Relaxed structures: Pb3CdS4

In Pb3CdS4, every S atom was replaced by Se or Te. Each began in the structure of Pb3CdS4, and the atoms and the lattice relaxed within its symmetry.

Pb3CdSe4 (R-3m), held on the lattice of Pb3CdS4, relaxed in PBEsol (VASP):
{"group": "R-3m", "cell": {"a": 4.087, "c": 39.974}, "sites": [["Cd", "3a", 0, 0, 0], ["Pb", "3b", 0, 0, 0.5], ["Pb", "6c", 0, 0, 0.2534], ["Se", "6c", 0, 0, 0.1232], ["Se", "6c", 0, 0, 0.3691]]}
